Relaxed structures: CeZr3

In CeZr3, every Ce atom was replaced by Sc or Y. Each began in the structure of CeZr3, and the atoms and the lattice relaxed within its symmetry.

CeZr3 (Pm-3m), relaxed in PBE (VASP):
{"group": "Pm-3m", "cell": {"a": 4.605}, "sites": [["Ce", "1b", 0.5, 0.5, 0.5], ["Zr", "3d", 0, 0, 0.5]]}

Zr3Sc (Pm-3m), relaxed in PBE (VASP):
{"group": "Pm-3m", "cell": {"a": 4.532}, "sites": [["Sc", "1b", 0.5, 0.5, 0.5], ["Zr", "3d", 0, 0, 0.5]]}

Zr3Sc (Pm-3m), held on the lattice of CeZr3, relaxed in PBE (VASP):
{"group": "Pm-3m", "cell": {"a": 4.605}, "sites": [["Sc", "1b", 0.5, 0.5, 0.5], ["Zr", "3d", 0, 0, 0.5]]}
